Computed properties of Ni8InAu3Zn4 (Immm)

This crystal was modelled from Ni2AuZn (I4/mmm) by replacing 25% of the Au by In in an ordered pattern.

We optimised the atoms and lattice with plane-wave r2SCAN in VASP, keeping the symmetry. For comparison we relaxed it with the machine-learned potential PET-OMat-S.

Computing times, on virtual CPUs of a shared Intel Xeon server
Method | k-points | One run
r2SCAN (VASP) | 7×7×7 | 4.5 min on 16 CPUs
PET-OMat-S | n/a | under 1 s on 1 CPU
One run is the wall time to compute the 16-atom cell from scratch, at fixed geometry with those k-points, plus any analysis of its bands, orbitals and charges, which differs between methods.

The properties listed below are for a state with no moment on Ni. The density of states is a broadened average over interpolated bands, and can be 20% or more from the value at the Fermi level itself.

Property | Method and value
Formation energy (eV/atom) | r2SCAN gives −0.104, PET-OMat-S gives −0.125
Volume per atom (Å³) | r2SCAN gives 12.99, PET-OMat-S gives 13.37
Bulk modulus (GPa) | PET-OMat-S gives 149
Density of states within 0.4 eV of E_F (states/eV per atom) | r2SCAN gives 0.63

It has no band gap in r2SCAN, and the states at the Fermi level are mainly Ni d.

At 0 K, PET-OMat-S finds no imaginary vibration in a supercell of 64 atoms.

The crystal is orthorhombic (Immm). Its primitive cell in extended XYZ format, in Å:
16
Lattice="3.8917 3.8917 0 0 0 -6.8679 -5.8342 1.9425 3.434" pbc="T T T"
Ni 1.946 3.893 -5.167
Ni -3.889 1.941 -1.733
Ni -0.001 1.946 -1.701
Ni -1.941 3.889 1.733
Ni -0.001 1.946 -5.167
Ni -1.941 3.889 -1.733
Ni 1.946 3.893 -1.701
Ni -3.889 1.941 1.733
Zn 0 0 -3.434
Zn -1.981 1.981 0
Zn 1.946 1.946 0
Zn 0.039 3.853 -3.434
In 0 0 0
Au -1.935 1.935 -3.434
Au 1.946 1.946 -3.434
Au -0.008 3.9 0